Relaxed structures: NaNCO

Biaxial strain was applied to NaNCO in the (11-20) plane. Positive strain is tensile. The atoms and the rest of the lattice relaxed, so that the only stress is the imposed one.

NaNCO (R3m), relaxed in AM05 (VASP):
{"group": "R3m", "cell": {"a": 3.678, "c": 15.16}, "sites": [["C", "3a", 0, 0, 0.9995], ["N", "3a", 0, 0, 0.0782], ["Na", "3a", 0, 0, 0.4938], ["O", "3a", 0, 0, 0.9186]]}

NaNCO (R3m), relaxed in vdW-DF (SIESTA):
{"group": "R3m", "cell": {"a": 3.67, "c": 15.279}, "sites": [["C", "3a", 0, 0, 0.9988], ["N", "3a", 0, 0, 0.0785], ["Na", "3a", 0, 0, 0.4959], ["O", "3a", 0, 0, 0.9168]]}

NaNCO (R3m), -2% biaxial strain in the (11-20) plane, relaxed in r2SCAN (VASP):
{"group": "Cm", "cell": {"a": 6.044, "b": 3.634, "c": 5.32, "beta": 112.25}, "sites": [["C", "2a", 0.4983, 0.5, 0.9965], ["N", "2a", 0.0747, 0, 0.2371], ["Na", "2a", 0.4976, 0, 0.4883], ["O", "2a", 0.4195, 0.5, 0.7481]]}

NaNCO (R3m), -2% biaxial strain in the (11-20) plane, relaxed in PBEsol (Quantum ESPRESSO):
{"group": "Cm", "cell": {"a": 6.145, "b": 3.697, "c": 5.339, "beta": 112.56}, "sites": [["C", "2a", 0.4986, 0.5, 0.9972], ["N", "2a", 0.076, 0, 0.239], ["Na", "2a", 0.4961, 0, 0.4844], ["O", "2a", 0.4194, 0.5, 0.7495]]}

NaNCO (R3m), -2% biaxial strain in the (11-20) plane, relaxed in AM05 (VASP):
{"group": "Cm", "cell": {"a": 6.245, "b": 3.744, "c": 5.372, "beta": 112.8}, "sites": [["C", "2a", 0.4988, 0.5, 0.9977], ["N", "2a", 0.0774, 0, 0.2384], ["Na", "2a", 0.496, 0, 0.4836], ["O", "2a", 0.4179, 0.5, 0.7503]]}

NaNCO (R3m), -2% biaxial strain in the (11-20) plane, relaxed in vdW-DF (SIESTA):
{"group": "Cm", "cell": {"a": 6.23, "b": 3.749, "c": 5.406, "beta": 112.59}, "sites": [["C", "2a", 0.4984, 0.5, 0.996], ["N", "2a", 0.076, 0, 0.2398], ["Na", "2a", 0.497, 0, 0.4885], ["O", "2a", 0.4186, 0.5, 0.7456]]}

NaNCO (R3m), -1% biaxial strain in the (11-20) plane, relaxed in r2SCAN (VASP):
{"group": "Cm", "cell": {"a": 6.106, "b": 3.595, "c": 5.374, "beta": 112.25}, "sites": [["C", "2a", 0.4987, 0.5, 0.9966], ["N", "2a", 0.0763, 0, 0.2349], ["Na", "2a", 0.4966, 0, 0.488], ["O", "2a", 0.4184, 0.5, 0.7505]]}

NaNCO (R3m), -1% biaxial strain in the (11-20) plane, relaxed in PBEsol (Quantum ESPRESSO):
{"group": "Cm", "cell": {"a": 6.208, "b": 3.657, "c": 5.394, "beta": 112.56}, "sites": [["C", "2a", 0.4989, 0.5, 0.9974], ["N", "2a", 0.0774, 0, 0.2369], ["Na", "2a", 0.4953, 0, 0.4837], ["O", "2a", 0.4185, 0.5, 0.7521]]}

NaNCO (R3m), -1% biaxial strain in the (11-20) plane, relaxed in AM05 (VASP):
{"group": "Cm", "cell": {"a": 6.308, "b": 3.711, "c": 5.427, "beta": 112.8}, "sites": [["C", "2a", 0.499, 0.5, 0.9981], ["N", "2a", 0.078, 0, 0.2365], ["Na", "2a", 0.4951, 0, 0.4824], ["O", "2a", 0.4179, 0.5, 0.7531]]}

NaNCO (R3m), -1% biaxial strain in the (11-20) plane, relaxed in vdW-DF (SIESTA):
{"group": "Cm", "cell": {"a": 6.294, "b": 3.708, "c": 5.462, "beta": 112.59}, "sites": [["C", "2a", 0.4987, 0.5, 0.9961], ["N", "2a", 0.0775, 0, 0.2376], ["Na", "2a", 0.4963, 0, 0.4882], ["O", "2a", 0.4176, 0.5, 0.748]]}

NaNCO (R3m), +1% biaxial strain in the (11-20) plane, relaxed in r2SCAN (VASP):
{"group": "Cm", "cell": {"a": 6.229, "b": 3.529, "c": 5.483, "beta": 112.25}, "sites": [["C", "2a", 0.499, 0.5, 0.997], ["N", "2a", 0.0784, 0, 0.2308], ["Na", "2a", 0.4955, 0, 0.4866], ["O", "2a", 0.4171, 0.5, 0.7556]]}

NaNCO (R3m), +1% biaxial strain in the (11-20) plane, relaxed in PBEsol (Quantum ESPRESSO):
{"group": "Cm", "cell": {"a": 6.334, "b": 3.588, "c": 5.503, "beta": 112.56}, "sites": [["C", "2a", 0.4997, 0.5, 0.998], ["N", "2a", 0.0786, 0, 0.233], ["Na", "2a", 0.4929, 0, 0.4816], ["O", "2a", 0.4189, 0.5, 0.7574]]}

NaNCO (R3m), +1% biaxial strain in the (11-20) plane, relaxed in AM05 (VASP):
{"group": "Cm", "cell": {"a": 6.436, "b": 3.648, "c": 5.537, "beta": 112.8}, "sites": [["C", "2a", 0.0001, 0, 0.9988], ["N", "2a", 0.0778, 0, 0.2327], ["Na", "2a", 0.4919, 0, 0.4799], ["O", "2a", 0.4202, 0.5, 0.7586]]}

NaNCO (R3m), +1% biaxial strain in the (11-20) plane, relaxed in vdW-DF (SIESTA):
{"group": "Cm", "cell": {"a": 6.421, "b": 3.639, "c": 5.572, "beta": 112.59}, "sites": [["C", "2a", 0.499, 0.5, 0.9965], ["N", "2a", 0.079, 0, 0.2335], ["Na", "2a", 0.4953, 0, 0.487], ["O", "2a", 0.4168, 0.5, 0.753]]}

NaNCO (R3m), +2% biaxial strain in the (11-20) plane, relaxed in r2SCAN (VASP):
{"group": "Cm", "cell": {"a": 6.291, "b": 3.499, "c": 5.537, "beta": 112.25}, "sites": [["C", "2a", 0.4996, 0.5, 0.9972], ["N", "2a", 0.0784, 0, 0.2287], ["Na", "2a", 0.4936, 0, 0.4861], ["O", "2a", 0.4183, 0.5, 0.758]]}

NaNCO (R3m), +2% biaxial strain in the (11-20) plane, relaxed in PBEsol (Quantum ESPRESSO):
{"group": "Cm", "cell": {"a": 6.396, "b": 3.559, "c": 5.557, "beta": 112.56}, "sites": [["C", "2a", 0.0003, 0, 0.9985], ["N", "2a", 0.0782, 0, 0.2312], ["Na", "2a", 0.4909, 0, 0.4801], ["O", "2a", 0.4205, 0.5, 0.7602]]}

NaNCO (R3m), +2% biaxial strain in the (11-20) plane, relaxed in AM05 (VASP):
{"group": "Cm", "cell": {"a": 6.499, "b": 3.62, "c": 5.592, "beta": 112.8}, "sites": [["C", "2a", 0.001, 0, 0.9993], ["N", "2a", 0.0767, 0, 0.231], ["Na", "2a", 0.4892, 0, 0.4782], ["O", "2a", 0.4232, 0.5, 0.7614]]}

NaNCO (R3m), +2% biaxial strain in the (11-20) plane, relaxed in vdW-DF (SIESTA):
{"group": "Cm", "cell": {"a": 6.485, "b": 3.606, "c": 5.627, "beta": 112.59}, "sites": [["C", "2a", 0.4994, 0.5, 0.9968], ["N", "2a", 0.0794, 0, 0.2316], ["Na", "2a", 0.4938, 0, 0.4859], ["O", "2a", 0.4174, 0.5, 0.7557]]}

NaNCO (R3m), +2% biaxial strain in the (11-20) plane, other dimensions held, relaxed in r2SCAN (VASP):
{"group": "Cm", "cell": {"a": 6.291, "b": 3.561, "c": 5.537, "beta": 112.25}, "sites": [["C", "2a", 0.4995, 0.5, 0.9975], ["N", "2a", 0.0774, 0, 0.2292], ["Na", "2a", 0.494, 0, 0.4849], ["O", "2a", 0.4191, 0.5, 0.7584]]}

NaNCO (R3m), +2% biaxial strain in the (11-20) plane, other dimensions held, relaxed in PBEsol (Quantum ESPRESSO):
{"group": "Cm", "cell": {"a": 6.396, "b": 3.62, "c": 5.557, "beta": 112.56}, "sites": [["C", "2a", 0.0001, 0, 0.9988], ["N", "2a", 0.0776, 0, 0.2317], ["Na", "2a", 0.4915, 0, 0.4789], ["O", "2a", 0.4208, 0.5, 0.7606]]}

NaNCO (R3m), +2% biaxial strain in the (11-20) plane, other dimensions held, relaxed in AM05 (VASP):
{"group": "Cm", "cell": {"a": 6.499, "b": 3.679, "c": 5.592, "beta": 112.8}, "sites": [["C", "2a", 0.0006, 0, 0.9997], ["N", "2a", 0.0767, 0, 0.2315], ["Na", "2a", 0.4904, 0, 0.4771], ["O", "2a", 0.4224, 0.5, 0.7618]]}

NaNCO (R3m), +2% biaxial strain in the (11-20) plane, other dimensions held, relaxed in vdW-DF (SIESTA):
{"group": "Cm", "cell": {"a": 6.485, "b": 3.67, "c": 5.627, "beta": 112.59}, "sites": [["C", "2a", 0.4994, 0.5, 0.9971], ["N", "2a", 0.0785, 0, 0.232], ["Na", "2a", 0.494, 0, 0.485], ["O", "2a", 0.4182, 0.5, 0.7559]]}
